Relaxed structures: Ti8CoRu11Ir4Al8

A second Co atom was put on Ru sites at different distances from the first, in Co-doped Ti2Ru3IrAl2. All runs used one cell of 32 atoms, in which the atoms and the lattice relaxed.

Ti8CoRu11Ir4Al8 (I4mm), relaxed in r2SCAN:
{"group": "I4mm", "cell": {"a": 6.047, "c": 24.124}, "sites": [["Al", "8c", 0.2485, 0.2485, 0.6872], ["Al", "8c", 0.2492, 0.2492, 0.3123], ["Co", "2a", 0, 0, 0.6256], ["Ir", "2a", 0, 0, 0.2498], ["Ir", "2a", 0, 0, 0.749], ["Ir", "4b", 0, 0.5, 0.2496], ["Ru", "2a", 0, 0, 0.0006], ["Ru", "2a", 0, 0, 0.1262], ["Ru", "2a", 0, 0, 0.3747], ["Ru", "2a", 0, 0, 0.5013], ["Ru", "2a", 0, 0, 0.8739], ["Ru", "4b", 0, 0.5, 0.0004], ["Ru", "4b", 0, 0.5, 0.1259], ["Ru", "4b", 0, 0.5, 0.3742], ["Ti", "8c", 0.2494, 0.2494, 0.565], ["Ti", "8c", 0.2498, 0.2498, 0.9353]]}

Ti8CoRu11Ir4Al8 (I4mm), relaxed in PBEsol:
{"group": "I4mm", "cell": {"a": 6.022, "c": 24.014}, "sites": [["Al", "8c", 0.2482, 0.2482, 0.6868], ["Al", "8c", 0.2491, 0.2491, 0.3126], ["Co", "2a", 0, 0, 0.6251], ["Ir", "2a", 0, 0, 0.2497], ["Ir", "2a", 0, 0, 0.7492], ["Ir", "4b", 0, 0.5, 0.2495], ["Ru", "2a", 0, 0, 0.0006], ["Ru", "2a", 0, 0, 0.1259], ["Ru", "2a", 0, 0, 0.375], ["Ru", "2a", 0, 0, 0.5011], ["Ru", "2a", 0, 0, 0.8743], ["Ru", "4b", 0, 0.5, 0.0004], ["Ru", "4b", 0, 0.5, 0.1255], ["Ru", "4b", 0, 0.5, 0.3745], ["Ti", "8c", 0.2493, 0.2493, 0.5648], ["Ti", "8c", 0.2498, 0.2498, 0.9355]]}

Ti4CoRu5Ir2Al4 (I4mm), close pair, relaxed in r2SCAN:
{"group": "I4mm", "cell": {"a": 6.033, "c": 24.082}, "sites": [["Al", "8c", 0.2486, 0.2486, 0.6872], ["Al", "8c", 0.2492, 0.2492, 0.3123], ["Co", "2a", 0, 0, 0.5011], ["Co", "2a", 0, 0, 0.6245], ["Ir", "2a", 0, 0, 0.2499], ["Ir", "2a", 0, 0, 0.7491], ["Ir", "4b", 0, 0.5, 0.2496], ["Ru", "2a", 0, 0, 0.0006], ["Ru", "2a", 0, 0, 0.1256], ["Ru", "2a", 0, 0, 0.3756], ["Ru", "2a", 0, 0, 0.8744], ["Ru", "4b", 0, 0.5, 0.0004], ["Ru", "4b", 0, 0.5, 0.1255], ["Ru", "4b", 0, 0.5, 0.3746], ["Ti", "8c", 0.2487, 0.2487, 0.5648], ["Ti", "8c", 0.25, 0.25, 0.4354]]}

Ti4CoRu5Ir2Al4 (I4mm), close pair, relaxed in PBEsol:
{"group": "I4mm", "cell": {"a": 6.009, "c": 23.974}, "sites": [["Al", "8c", 0.2482, 0.2482, 0.6868], ["Al", "8c", 0.2491, 0.2491, 0.3127], ["Co", "2a", 0, 0, 0.5011], ["Co", "2a", 0, 0, 0.6241], ["Ir", "2a", 0, 0, 0.2498], ["Ir", "2a", 0, 0, 0.7493], ["Ir", "4b", 0, 0.5, 0.2496], ["Ru", "2a", 0, 0, 0.0006], ["Ru", "2a", 0, 0, 0.1253], ["Ru", "2a", 0, 0, 0.3759], ["Ru", "2a", 0, 0, 0.8748], ["Ru", "4b", 0, 0.5, 0.0004], ["Ru", "4b", 0, 0.5, 0.1251], ["Ru", "4b", 0, 0.5, 0.3749], ["Ti", "8c", 0.2484, 0.2484, 0.5646], ["Ti", "8c", 0.2498, 0.2498, 0.4357]]}

Ti4CoRu5Ir2Al4 (Imm2), middle pair, relaxed in r2SCAN:
{"group": "Imm2", "cell": {"a": 6.034, "b": 6.036, "c": 24.062}, "sites": [["Al", "8e", 0.2486, 0.2515, 0.1872], ["Al", "8e", 0.2492, 0.2509, 0.8123], ["Co", "2a", 0, 0, 0.0005], ["Co", "2b", 0, 0.5, 0.1251], ["Ir", "2a", 0, 0, 0.2493], ["Ir", "2a", 0, 0, 0.7498], ["Ir", "2b", 0, 0.5, 0.249], ["Ir", "2b", 0, 0.5, 0.7498], ["Ru", "2a", 0, 0, 0.1247], ["Ru", "2a", 0, 0, 0.3746], ["Ru", "2a", 0, 0, 0.5004], ["Ru", "2a", 0, 0, 0.6255], ["Ru", "2a", 0, 0, 0.8753], ["Ru", "2b", 0, 0.5, 0.0012], ["Ru", "2b", 0, 0.5, 0.3743], ["Ru", "2b", 0, 0.5, 0.5006], ["Ru", "2b", 0, 0.5, 0.6258], ["Ru", "2b", 0, 0.5, 0.8751], ["Ti", "8e", 0.2491, 0.2504, 0.0648], ["Ti", "8e", 0.25, 0.2496, 0.9354]]}

Ti4CoRu5Ir2Al4 (Imm2), middle pair, relaxed in PBEsol:
{"group": "Imm2", "cell": {"a": 6.01, "b": 6.012, "c": 23.957}, "sites": [["Al", "8e", 0.2483, 0.2518, 0.1868], ["Al", "8e", 0.2491, 0.251, 0.8126], ["Co", "2a", 0, 0, 0.0005], ["Co", "2b", 0, 0.5, 0.1246], ["Ir", "2a", 0, 0, 0.2493], ["Ir", "2a", 0, 0, 0.7497], ["Ir", "2b", 0, 0.5, 0.2492], ["Ir", "2b", 0, 0.5, 0.7497], ["Ru", "2a", 0, 0, 0.1244], ["Ru", "2a", 0, 0, 0.375], ["Ru", "2a", 0, 0, 0.5004], ["Ru", "2a", 0, 0, 0.6251], ["Ru", "2a", 0, 0, 0.8756], ["Ru", "2b", 0, 0.5, 0.0012], ["Ru", "2b", 0, 0.5, 0.3747], ["Ru", "2b", 0, 0.5, 0.5006], ["Ru", "2b", 0, 0.5, 0.6255], ["Ru", "2b", 0, 0.5, 0.8754], ["Ti", "8e", 0.2488, 0.2504, 0.0646], ["Ti", "8e", 0.2498, 0.2494, 0.9357]]}

Ti4CoRu5Ir2Al4 (I4mm), far pair, relaxed in r2SCAN:
{"group": "I4mm", "cell": {"a": 6.035, "c": 24.065}, "sites": [["Al", "8c", 0.2485, 0.2485, 0.6872], ["Al", "8c", 0.249, 0.249, 0.3124], ["Co", "2a", 0, 0, 0.0005], ["Co", "2a", 0, 0, 0.6251], ["Ir", "2a", 0, 0, 0.2495], ["Ir", "2a", 0, 0, 0.7493], ["Ir", "4b", 0, 0.5, 0.2496], ["Ru", "2a", 0, 0, 0.125], ["Ru", "2a", 0, 0, 0.3751], ["Ru", "2a", 0, 0, 0.5012], ["Ru", "2a", 0, 0, 0.875], ["Ru", "4b", 0, 0.5, 0.0005], ["Ru", "4b", 0, 0.5, 0.1255], ["Ru", "4b", 0, 0.5, 0.3746], ["Ti", "8c", 0.2495, 0.2495, 0.5648], ["Ti", "8c", 0.2495, 0.2495, 0.9354]]}

Ti4CoRu5Ir2Al4 (I4mm), far pair, relaxed in PBEsol:
{"group": "I4mm", "cell": {"a": 6.011, "c": 23.959}, "sites": [["Al", "8c", 0.2481, 0.2481, 0.6868], ["Al", "8c", 0.2489, 0.2489, 0.3127], ["Co", "2a", 0, 0, 0.0004], ["Co", "2a", 0, 0, 0.6246], ["Ir", "2a", 0, 0, 0.2495], ["Ir", "2a", 0, 0, 0.7494], ["Ir", "4b", 0, 0.5, 0.2495], ["Ru", "2a", 0, 0, 0.1248], ["Ru", "2a", 0, 0, 0.3755], ["Ru", "2a", 0, 0, 0.5011], ["Ru", "2a", 0, 0, 0.8752], ["Ru", "4b", 0, 0.5, 0.0005], ["Ru", "4b", 0, 0.5, 0.1252], ["Ru", "4b", 0, 0.5, 0.375], ["Ti", "8c", 0.2493, 0.2493, 0.9357], ["Ti", "8c", 0.2496, 0.2496, 0.5646]]}
